Relaxed structures: TlSbF6

The crystal structure of TlSbF6 was changed from R-3m to C2/m or R-3. The composition was held, and the atoms and the lattice relaxed within each structure's symmetry.

TlSbF6 (R-3m), started as R-3m, relaxed in HSE06 (VASP):
{"group": "R-3m", "cell": {"a": 7.893, "c": 8.042}, "sites": [["F", "18h", 0.1089, 0.5545, 0.3056], ["Sb", "3b", 0, 0, 0.5], ["Tl", "3a", 0, 0, 0]]}

TlSbF6 (R-3m), started as R-3m, relaxed in PBEsol (GPAW):
{"group": "R-3m", "cell": {"a": 7.772, "c": 7.676}, "sites": [["F", "18h", 0.1055, 0.5528, 0.313], ["Sb", "3b", 0, 0, 0.5], ["Tl", "3a", 0, 0, 0]]}

TlSbF6 (R-3m), started as R-3m, relaxed in r2SCAN (VASP):
{"group": "R-3m", "cell": {"a": 7.715, "c": 7.675}, "sites": [["F", "18h", 0.104, 0.552, 0.3127], ["Sb", "3b", 0, 0, 0.5], ["Tl", "3a", 0, 0, 0]]}

TlSbF6 (R-3m), started as R-3m, relaxed in AM05 (ABINIT):
{"group": "R-3m", "cell": {"a": 7.992, "c": 7.947}, "sites": [["F", "18h", 0.1109, 0.5554, 0.3083], ["Sb", "3b", 0, 0, 0.5], ["Tl", "3a", 0, 0, 0]]}

TlSbF6 (R-3m), started as R-3m, relaxed in MS1 (VASP):
{"group": "R-3m", "cell": {"a": 7.838, "c": 7.898}, "sites": [["F", "18h", 0.1062, 0.5531, 0.3093], ["Sb", "3b", 0, 0, 0.5], ["Tl", "3a", 0, 0, 0]]}

TlSbF6 (R-3m), started as R-3m, relaxed in MS2 (GPAW):
{"group": "R-3m", "cell": {"a": 7.702, "c": 7.612}, "sites": [["F", "18h", 0.104, 0.552, 0.3137], ["Sb", "3b", 0, 0, 0.5], ["Tl", "3a", 0, 0, 0]]}

TlSbF6 (R-3m), started as R-3m, relaxed in LDA (SIESTA):
{"group": "R-3m", "cell": {"a": 7.52, "c": 7.333}, "sites": [["F", "18h", 0.096, 0.548, 0.3239], ["Sb", "3b", 0, 0, 0.5], ["Tl", "3a", 0, 0, 0]]}

TlSbF6 (R-3), relaxed in HSE06 (VASP):
{"group": "R-3", "cell": {"a": 7.821, "c": 8.049}, "sites": [["F", "18f", 0.0739, 0.2225, 0.6388], ["Sb", "3b", 0, 0, 0.5], ["Tl", "3a", 0, 0, 0]]}

TlSbF6 (R-3), relaxed in MS1 (VASP):
{"group": "R-3", "cell": {"a": 7.737, "c": 7.895}, "sites": [["F", "18f", 0.0651, 0.2238, 0.6426], ["Sb", "3b", 0, 0, 0.5], ["Tl", "3a", 0, 0, 0]]}

TlSbF6 (R-3), relaxed in MS2 (GPAW):
{"group": "R-3", "cell": {"a": 7.57, "c": 7.606}, "sites": [["F", "18f", 0.0585, 0.225, 0.6471], ["Sb", "3b", 0, 0, 0.5], ["Tl", "3a", 0, 0, 0]]}

TlSbF6 (R-3), relaxed in LDA (SIESTA):
{"group": "R-3", "cell": {"a": 7.335, "c": 7.343}, "sites": [["F", "18f", 0.0487, 0.2313, 0.6567], ["Sb", "3b", 0, 0, 0.5], ["Tl", "3a", 0, 0, 0]]}
